Relaxed structures: HfSn3Se8

Biaxial strain was applied to a sheet of HfSn3Se8 in its plane. Positive strain is tensile. Only the atoms relaxed in the strained cells.

A sheet of HfSn3Se8, -2% biaxial strain in its plane, relaxed in PBEsol (VASP):
12
Lattice="12.9273 0 0 0 3.6931 0 0 0 16.2225" pbc="T T F"
Se 4.277 0 6.54
Se 10.825 0 6.458
Se 1.038 1.847 6.519
Se 7.511 1.847 6.471
Sn 9.707 1.847 8.047
Hf 0 0 8.111
Sn 6.464 0 8.111
Sn 3.22 1.847 8.176
Se 8.651 0 9.682
Se 11.889 1.847 9.703
Se 2.102 0 9.765
Se 5.416 1.847 9.752

A sheet of HfSn3Se8, -1% biaxial strain in its plane, relaxed in PBEsol (VASP):
12
Lattice="13.0592 0 0 0 3.7308 0 0 0 16.2225" pbc="T T F"
Se 4.324 0 6.543
Se 10.927 0 6.485
Se 1.043 1.865 6.531
Se 7.592 1.865 6.489
Hf 0 0 8.111
Sn 6.53 0 8.111
Sn 9.805 1.865 8.062
Sn 3.255 1.865 8.16
Se 2.133 0 9.738
Se 8.735 0 9.68
Se 5.467 1.865 9.734
Se 12.016 1.865 9.692

A sheet of HfSn3Se8, +1% biaxial strain in its plane, relaxed in PBEsol (VASP):
12
Lattice="13.3231 0 0 0 3.8062 0 0 0 16.2225" pbc="T T F"
Se 11.138 0 6.523
Se 7.745 1.903 6.517
Se 4.411 0 6.564
Se 1.059 1.903 6.563
Hf 0 0 8.111
Sn 6.662 0 8.111
Sn 9.999 1.903 8.069
Sn 3.324 1.903 8.153
Se 2.185 0 9.7
Se 8.912 0 9.659
Se 5.578 1.903 9.706
Se 12.264 1.903 9.659

A sheet of HfSn3Se8, +2% biaxial strain in its plane, relaxed in PBEsol (VASP):
12
Lattice="13.455 0 0 0 3.8439 0 0 0 16.2225" pbc="T T F"
Se 11.244 0 6.542
Se 7.822 1.922 6.531
Se 4.455 0 6.575
Se 1.068 1.922 6.581
Hf 0 0 8.111
Sn 6.727 0 8.111
Sn 10.096 1.922 8.072
Sn 3.359 1.922 8.15
Se 9 0 9.648
Se 12.387 1.922 9.642
Se 2.211 0 9.681
Se 5.633 1.922 9.692
